Orthorhombic HfZrRh2Pd2Ag2 from first principles

HfZrRh2Pd2Ag2 was built from ZrRhPdCu (Pmmm) by replacing Cu by Ag, then making a 1 + 1 superlattice of Zr and Hf (100) planes ({001} on the underlying tetragonal axes).

Method
The geometry is from r2SCAN (VASP, 450 eV cutoff) under symmetry constraints. Values from PBEsol (VASP), the machine-learned potential PET-OMAD-S and SOGGA (VASP) follow a separate relaxation.

Computing times, on virtual CPUs of a shared Intel Xeon server
Method | k-points | One run
r2SCAN (VASP) | 9×8×5 | 3.6 min on 2 CPUs
PBEsol (VASP) | 9×8×5 | 3.3 min on 1 CPU
SOGGA (VASP) | 9×8×5 | 3.4 min on 1 CPU
SCAN (VASP) | 9×8×5 | 2.1 min on 4 CPUs
PET-OMAD-S | n/a | under 1 s on 1 CPU
One run is the wall time to compute the 8-atom cell from scratch, at fixed geometry with those k-points, plus any analysis of its bands, orbitals and charges, which differs between methods.

Optical values are for the mean permittivity over polarisations, from direct transitions, broadened by 0.1 eV or more, and lack excitons, local fields and phonons. They have a k-mesh of their own (14×12×8), which can leave them a few per cent off. Free electrons have Gaussian fillings of 0.2 eV here, and an assumed damping of 0.1 eV. In tests on known metals, the reflectance of orange or red light was typically 5 points off, but up to 30 in coloured ones such as copper and gold. In tests on known crystals, the index and extinction at 193 nm were typically 0.1 off, and at times 0.6. SOGGA is a GGA for solids, which keeps the gradient expansion to second order. The density of states is a broadened average over interpolated bands, and can be 20% or more from the value at the Fermi level itself.

Structure
The crystal is orthorhombic (Pmmm). Its primitive cell in extended XYZ format, in Å:
8
Lattice="4.0465 0 0 0 4.2973 0 0 0 7.4291" pbc="T T T"
Ag 2.023 2.149 0
Ag 2.023 2.149 3.715
Hf 0 0 0
Zr 0 0 3.715
Rh 2.023 0 1.84
Rh 2.023 0 5.59
Pd 0 2.149 1.844
Pd 0 2.149 5.585

Properties
Property | r2SCAN | PBEsol | PET-OMAD-S | SOGGA
Formation energy (eV/atom) | −0.611 | −0.611 | −0.599 | −0.607
Volume per atom (Å³) | 16.15 | 15.77 | 15.78 | 15.61
Reflectance at 589 nm (%) | 60.4 | 60.9 | n/a | 60.6
Refractive index at 589 nm | 5.68 | 5.81 | n/a | 5.82
Extinction coefficient at 193 nm | 1.99 | 2.01 | n/a | 2.02
Bulk modulus (GPa) | n/a | n/a | 176 | n/a
Density of states within 0.4 eV of E_F (states/eV per atom) | 0.31 | 0.32 | n/a | 0.31

It has no band gap in r2SCAN.

Stability
At 0 K, PET-OMAD-S finds no imaginary vibration in a supercell of 32 atoms.